Relaxed structures: Sc3Hf2AlRh6

Biaxial strain was applied to Sc3Hf2AlRh6 in the (010) plane. Positive strain is tensile. The atoms and the rest of the lattice relaxed, so that the only stress is the imposed one.

Sc3Hf2AlRh6 (Immm), relaxed in r2SCAN:
{"group": "Immm", "cell": {"a": 4.546, "b": 6.31, "c": 13.61}, "sites": [["Al", "2d", 0, 0.5, 0], ["Hf", "4j", 0, 0.5, 0.3319], ["Rh", "4h", 0, 0.2516, 0.5], ["Rh", "8l", 0, 0.2509, 0.1657], ["Sc", "2a", 0, 0, 0], ["Sc", "4i", 0, 0, 0.3405]]}

Sc3Hf2AlRh6 (Immm), relaxed in r2SCAN+SOC:
{"group": "Immm", "cell": {"a": 4.544, "b": 6.313, "c": 13.604}, "sites": [["Al", "2d", 0, 0.5, 0], ["Hf", "4j", 0, 0.5, 0.332], ["Rh", "4h", 0, 0.2517, 0.5], ["Rh", "8l", 0, 0.2508, 0.1658], ["Sc", "2a", 0, 0, 0], ["Sc", "4i", 0, 0, 0.3404]]}

Sc3Hf2AlRh6 (Immm), -1.2% biaxial strain in the (010) plane, relaxed in r2SCAN:
{"group": "Immm", "cell": {"a": 4.491, "b": 6.453, "c": 13.447}, "sites": [["Al", "2d", 0, 0.5, 0], ["Hf", "4j", 0, 0.5, 0.3318], ["Rh", "4h", 0, 0.2518, 0.5], ["Rh", "8l", 0, 0.2508, 0.1657], ["Sc", "2a", 0, 0, 0], ["Sc", "4i", 0, 0, 0.3409]]}

Sc3Hf2AlRh6 (Immm), -1.2% biaxial strain in the (010) plane, relaxed in PBEsol:
{"group": "Immm", "cell": {"a": 4.463, "b": 6.397, "c": 13.375}, "sites": [["Al", "2d", 0, 0.5, 0], ["Hf", "4j", 0, 0.5, 0.3322], ["Rh", "4h", 0, 0.2507, 0.5], ["Rh", "8l", 0, 0.2512, 0.1653], ["Sc", "2a", 0, 0, 0], ["Sc", "4i", 0, 0, 0.3401]]}

Sc3Hf2AlRh6 (Immm), -1.2% biaxial strain in the (010) plane, relaxed in r2SCAN+SOC:
{"group": "Immm", "cell": {"a": 4.489, "b": 6.456, "c": 13.441}, "sites": [["Al", "2d", 0, 0.5, 0], ["Hf", "4j", 0, 0.5, 0.3319], ["Rh", "4h", 0, 0.2519, 0.5], ["Rh", "8l", 0, 0.2507, 0.1658], ["Sc", "2a", 0, 0, 0], ["Sc", "4i", 0, 0, 0.3408]]}

Sc3Hf2AlRh6 (Immm), -1.2% biaxial strain in the (010) plane, relaxed in HSE06:
{"group": "Immm", "cell": {"a": 4.487, "b": 6.458, "c": 13.435}, "sites": [["Al", "2d", 0, 0.5, 0], ["Hf", "4j", 0, 0.5, 0.3318], ["Rh", "4h", 0, 0.252, 0.5], ["Rh", "8l", 0, 0.2506, 0.1658], ["Sc", "2a", 0, 0, 0], ["Sc", "4i", 0, 0, 0.341]]}

Sc3Hf2AlRh6 (Immm), -2.4% biaxial strain in the (010) plane, relaxed in r2SCAN:
{"group": "Immm", "cell": {"a": 4.437, "b": 6.618, "c": 13.283}, "sites": [["Al", "2d", 0, 0.5, 0], ["Hf", "4j", 0, 0.5, 0.3314], ["Rh", "4h", 0, 0.2524, 0.5], ["Rh", "8l", 0, 0.2509, 0.1657], ["Sc", "2a", 0, 0, 0], ["Sc", "4i", 0, 0, 0.3417]]}

Sc3Hf2AlRh6 (Immm), -2.4% biaxial strain in the (010) plane, relaxed in PBEsol:
{"group": "Immm", "cell": {"a": 4.409, "b": 6.569, "c": 13.212}, "sites": [["Al", "2d", 0, 0.5, 0], ["Hf", "4j", 0, 0.5, 0.3317], ["Rh", "4h", 0, 0.2513, 0.5], ["Rh", "8l", 0, 0.2512, 0.1655], ["Sc", "2a", 0, 0, 0], ["Sc", "4i", 0, 0, 0.341]]}

Sc3Hf2AlRh6 (Immm), -2.4% biaxial strain in the (010) plane, relaxed in r2SCAN+SOC:
{"group": "Immm", "cell": {"a": 4.435, "b": 6.619, "c": 13.277}, "sites": [["Al", "2d", 0, 0.5, 0], ["Hf", "4j", 0, 0.5, 0.3314], ["Rh", "4h", 0, 0.2525, 0.5], ["Rh", "8l", 0, 0.2508, 0.1657], ["Sc", "2a", 0, 0, 0], ["Sc", "4i", 0, 0, 0.3417]]}

Sc3Hf2AlRh6 (Immm), -2.4% biaxial strain in the (010) plane, relaxed in HSE06:
{"group": "Immm", "cell": {"a": 4.433, "b": 6.634, "c": 13.272}, "sites": [["Al", "2d", 0, 0.5, 0], ["Hf", "4j", 0, 0.5, 0.3312], ["Rh", "4h", 0, 0.2526, 0.5], ["Rh", "8l", 0, 0.2508, 0.1657], ["Sc", "2a", 0, 0, 0], ["Sc", "4i", 0, 0, 0.3419]]}

Sc3Hf2AlRh6 (Immm), -3.6% biaxial strain in the (010) plane, relaxed in r2SCAN:
{"group": "Immm", "cell": {"a": 4.382, "b": 6.72, "c": 13.12}, "sites": [["Al", "2d", 0, 0.5, 0], ["Hf", "4j", 0, 0.5, 0.3314], ["Rh", "4h", 0, 0.2514, 0.5], ["Rh", "8l", 0, 0.2517, 0.1655], ["Sc", "2a", 0, 0, 0], ["Sc", "4i", 0, 0, 0.342]]}

Sc3Hf2AlRh6 (Immm), -3.6% biaxial strain in the (010) plane, relaxed in PBEsol:
{"group": "Immm", "cell": {"a": 4.355, "b": 6.679, "c": 13.05}, "sites": [["Al", "2d", 0, 0.5, 0], ["Hf", "4j", 0, 0.5, 0.3317], ["Rh", "4h", 0, 0.2502, 0.5], ["Rh", "8l", 0, 0.252, 0.1655], ["Sc", "2a", 0, 0, 0], ["Sc", "4i", 0, 0, 0.3413]]}

Sc3Hf2AlRh6 (Immm), -3.6% biaxial strain in the (010) plane, relaxed in r2SCAN+SOC:
{"group": "Immm", "cell": {"a": 4.38, "b": 6.72, "c": 13.114}, "sites": [["Al", "2d", 0, 0.5, 0], ["Hf", "4j", 0, 0.5, 0.3314], ["Rh", "4h", 0, 0.2516, 0.5], ["Rh", "8l", 0, 0.2515, 0.1656], ["Sc", "2a", 0, 0, 0], ["Sc", "4i", 0, 0, 0.3419]]}

Sc3Hf2AlRh6 (Immm), -3.6% biaxial strain in the (010) plane, relaxed in HSE06:
{"group": "Immm", "cell": {"a": 4.378, "b": 6.721, "c": 13.109}, "sites": [["Al", "2d", 0, 0.5, 0], ["Hf", "4j", 0, 0.5, 0.3312], ["Rh", "4h", 0, 0.2519, 0.5], ["Rh", "8l", 0, 0.2516, 0.1656], ["Sc", "2a", 0, 0, 0], ["Sc", "4i", 0, 0, 0.3423]]}

Sc3Hf2AlRh6 (Immm), -3.6% biaxial strain in the (010) plane, other dimensions held, relaxed in r2SCAN:
{"group": "Immm", "cell": {"a": 4.382, "b": 6.31, "c": 13.12}, "sites": [["Al", "2d", 0, 0.5, 0], ["Hf", "4j", 0, 0.5, 0.3324], ["Rh", "4h", 0, 0.2484, 0.5], ["Rh", "8l", 0, 0.2523, 0.1647], ["Sc", "2a", 0, 0, 0], ["Sc", "4i", 0, 0, 0.3398]]}

Sc3Hf2AlRh6 (Immm), -3.6% biaxial strain in the (010) plane, other dimensions held, relaxed in PBEsol:
{"group": "Immm", "cell": {"a": 4.355, "b": 6.259, "c": 13.05}, "sites": [["Al", "2d", 0, 0.5, 0], ["Hf", "4j", 0, 0.5, 0.3328], ["Rh", "4h", 0, 0.247, 0.5], ["Rh", "8l", 0, 0.2528, 0.1643], ["Sc", "2a", 0, 0, 0], ["Sc", "4i", 0, 0, 0.3389]]}

Sc3Hf2AlRh6 (Immm), -3.6% biaxial strain in the (010) plane, other dimensions held, relaxed in r2SCAN+SOC:
{"group": "Immm", "cell": {"a": 4.38, "b": 6.313, "c": 13.114}, "sites": [["Al", "2d", 0, 0.5, 0], ["Hf", "4j", 0, 0.5, 0.3325], ["Rh", "4h", 0, 0.2485, 0.5], ["Rh", "8l", 0, 0.2522, 0.1648], ["Sc", "2a", 0, 0, 0], ["Sc", "4i", 0, 0, 0.3397]]}

Sc3Hf2AlRh6 (Immm), -3.6% biaxial strain in the (010) plane, other dimensions held, relaxed in HSE06:
{"group": "Immm", "cell": {"a": 4.378, "b": 6.302, "c": 13.109}, "sites": [["Al", "2d", 0, 0.5, 0], ["Hf", "4j", 0, 0.5, 0.3322], ["Rh", "4h", 0, 0.2495, 0.5], ["Rh", "8l", 0, 0.2519, 0.1651], ["Sc", "2a", 0, 0, 0], ["Sc", "4i", 0, 0, 0.3403]]}
